Relaxed structures: HfNbAlC

In HfNbAlC, one C atom in 8 (next to 6 Nb) was replaced by B or P. All runs used one cell of 32 atoms, in which the atoms and the lattice relaxed.

P substituting for C (next to 6 Nb) in HfNbAlC (P-3m1), 1 in 8, relaxed in PBE (Quantum ESPRESSO):
{"group": "P-3m1", "cell": {"a": 6.473, "c": 14.162}, "sites": [["Al", "2d", "1/3", "2/3", 0.2526], ["Al", "6i", 0.1687, 0.3374, 0.7437], ["C", "1a", 0, 0, 0], ["C", "3e", 0, 0.5, 0], ["C", "3f", 0, 0.5, 0.5], ["Hf", "2d", "1/3", "2/3", 0.911], ["Hf", "6i", 0.1665, 0.333, 0.0897], ["Nb", "2d", "1/3", "2/3", 0.5844], ["Nb", "6i", 0.1764, 0.3528, 0.4103], ["P", "1b", 0, 0, 0.5]]}
